Computed properties of MoCoB2 (Pnma)

MoCoB2 was derived from MoNiB2 (Pnma) by replacing Ni by Co.

Method
We optimised the atoms and lattice with plane-wave r2SCAN in VASP, keeping the symmetry. For comparison we relaxed it with PBEsol (VASP) and the machine-learned potential SevenNet-l3i5.

Computing times, on virtual CPUs of a shared Intel Xeon server
Method | k-points | One run
r2SCAN (VASP) | 6×11×4 | 5.6 min on 8 CPUs
PBEsol (VASP) | 6×11×4 | 2.4 min on 4 CPUs
SevenNet-l3i5 | n/a | 2 s on 1 CPU
One run is the wall time to compute the 16-atom cell from scratch, at fixed geometry with those k-points, plus any analysis of its bands, orbitals and charges, which differs between methods.

The properties listed below are for a state with no moment on Co. The density of states is a broadened average over interpolated bands, and can be 20% or more from the value at the Fermi level itself.

Structure
Orthorhombic, Pnma (No. 62), with a = 5.225 Å, b = 3.141 Å, c = 8.877 Å
B 4c (0.027, 1/4, 0.338), 4c (0.186, 1/4, 0.162)
Co 4c (0.153, 1/4, 0.559)
Mo 4c (0.142, 1/4, 0.849)

Properties
Method | Formation energy (eV/atom) | Volume per atom (Å³) | Bulk modulus (GPa) | Density of states within 0.4 eV of E_F (states/eV per atom)
r2SCAN | −0.345 | 9.11 | n/a | 0.49
PBEsol | −0.455 | 9.00 | n/a | 0.51
SevenNet-l3i5 | −0.441 | 9.25 | 303 | n/a

It has no band gap in r2SCAN, and the states at the Fermi level are mainly Co d and Mo d.

Stability
At 0 K, SevenNet-l3i5 finds no imaginary vibration in a supercell of 64 atoms.